Crystal record: TiTaHfAl9 (Fmm2)

TiTaHfAl9 was modelled from TiTaNbAl9 (Fmm2; itself made from NbAl3 by substitution) by replacing Nb by Hf.

How was it computed?
The geometry is from PBE (VASP, 450 eV cutoff) under symmetry constraints. Values from the machine-learned potential PET-OMat-S and revTPSS (VASP) follow a separate relaxation.

Computing times, on virtual CPUs of a shared server
Method | k-points | One run
PBE (VASP) | 6×6×6 | 3.3 min on 1 CPU
revTPSS (VASP) | 6×6×6 | 2.7 min on 8 CPUs
PET-OMat-S | n/a | under 1 s on 1 CPU
One run is the wall time to compute the 12-atom cell from scratch, at fixed geometry with those k-points, plus any analysis of its bands, orbitals and charges, which differs between methods.

The density of states is a broadened average over interpolated bands, and can be 20% or more from the value at the Fermi level itself.

Where are the atoms?
data_TiTaHfAl9
_symmetry_space_group_name_H-M 'Fmm2'
_symmetry_Int_Tables_number 42
_cell_length_a 5.484
_cell_length_b 8.719
_cell_length_c 16.464
_cell_angle_alpha 90
_cell_angle_beta 90
_cell_angle_gamma 90
loop_
_atom_site_label
_atom_site_fract_x
_atom_site_fract_y
_atom_site_fract_z
Al1 0 0 0.5032
Al2 0.25 0.25 0.0835
Al3 0 0 0.1649
Al4 0.25 0.25 0.2486
Al5 0 0 0.832
Al6 0.25 0.25 0.4178
Ti1 0 0 0.6675
Hf1 0 0 0.3332
Ta1 0 0 0.9994

What does the calculation predict?
Property | PBE | PET-OMat-S | revTPSS
Formation energy (eV/atom) | −0.371 | −0.360 | n/a
Volume per atom (Å³) | 16.40 | 16.35 | 16.02
Bulk modulus (GPa) | n/a | 114 | n/a
Density of states within 0.4 eV of E_F (states/eV per atom) | 0.32 | n/a | 0.31

It has no band gap in PBE, and the states at the Fermi level are mainly Ti d, Hf d and Ta d.

What is known of its stability?
At 0 K, PET-OMat-S finds no imaginary vibration in a supercell of 48 atoms.